Computed properties of Ta2WNbC2 (Pm)

Ta2WNbC2 was modelled from Ta2WMoC2 (Pm; itself made from Mo2C by substitution) by replacing Mo by Nb.

The geometry is from r2SCAN (our DFT code, 500 eV cutoff) under symmetry constraints. Values from PBEsol (our DFT code) follow a separate relaxation.

Computing times, on virtual CPUs of a shared Intel Xeon server
Method | k-points | One run
r2SCAN (our DFT code) | 8×12×7 | 2 min on 1 CPU
PBEsol (our DFT code) | 8×12×7 | 88 s on 1 CPU
v2-sregTM (VASP) | 8×12×7 | not given
LAK (VASP) | 8×12×7 | not given
HSE06 (our DFT code) | 7×10×6 | 2.2 min on 4 CPUs
HISS (our DFT code) | 7×10×6 | 2.3 min on 4 CPUs
PBEsol+DMFT (w2dynamics) | 12×8×6 | not given
One run is the wall time to compute the 6-atom cell from scratch, at fixed geometry with those k-points, plus any analysis of its bands, orbitals and charges, which differs between methods. DMFT's k-points and times are for primitive cells, which can have fewer atoms, and one run covers its bands and all the iterations of its loop.

The formation energy's elemental references include diamond-cubic C. The plasma energy is the unscreened one, from the bands' slopes on the Fermi surface, which was sampled on a fine grid of its own, and not on the k-mesh. It is not the plasmon's energy, which is shifted by transitions between bands. Among metals that have been measured, Drude fits to optical data mostly come within 10% of such values for simple and noble metals. They are up to about 40% lower for transition metals and their compounds, and lower still for strongly correlated ones. The mean over directions is a root mean square. Spin-orbit coupling can matter with Ta and W: in tests on metals with 5d elements, it lowered the plasma energy by 5% typically and 17% at most. The resistivity is only the part that phonons cause in a perfect, ordered crystal, by the Boltzmann equation with harmonic phonons and no thermal expansion. In tests, half of 74 compounds measured 1.1 to 2 times r2SCAN's value, or 1.2 to 2.1 times PBEsol's, in part from their defects. A quarter measured more, carbides often several times as much, and a few about a third less than was computed. Spin-orbit coupling is left out, and can matter with Ta or W: in tests with Ta, W, Re, Ir and Pt, leaving it out put the resistivity 4 to 36% low. The mean over directions is the inverse of the mean conductivity, and is near a polycrystal's value.

The crystal is monoclinic, Pm (No. 6), with a = 4.862 Å, b = 3.102 Å, c = 5.370 Å, β = 90.2°. Its sites are C 1a (0.499, 0, 0.004), 1b (0.495, 1/2, 0.496); Nb 1a (0.750, 0, 2/3); Ta 1b (0.246, 1/2, 0.832), 1b (0.757, 1/2, 0.169); W 1a (0.252, 0, 0.332).

Property | Method and value
Formation energy (eV/atom) | r2SCAN gives −0.542, PBEsol gives −0.511
Volume per atom (Å³) | r2SCAN gives 13.50, PBEsol gives 13.30
Resistivity from phonons at 300 K (mean over directions), in μΩ cm | r2SCAN gives 18.1, PBEsol gives 16.2
Drude plasma energy (mean over directions), in eV | r2SCAN gives 4.80, PBEsol gives 4.64

It has no band gap in r2SCAN, and the states at the Fermi level are mainly Ta d, W d and Nb d. It has none in HSE06 or HISS either. Dynamical mean-field theory (PBEsol+DMFT in w2dynamics; U = 3 eV and J = 0.48 eV on Nb d) describes the paramagnet at 600 K. Such results depend on U and J. The paramagnet is a Fermi liquid. It has a mass enhancement of 1.0 and no large unscreened d moment.

At 0 K, r2SCAN finds no imaginary vibration in a supercell of 144 atoms.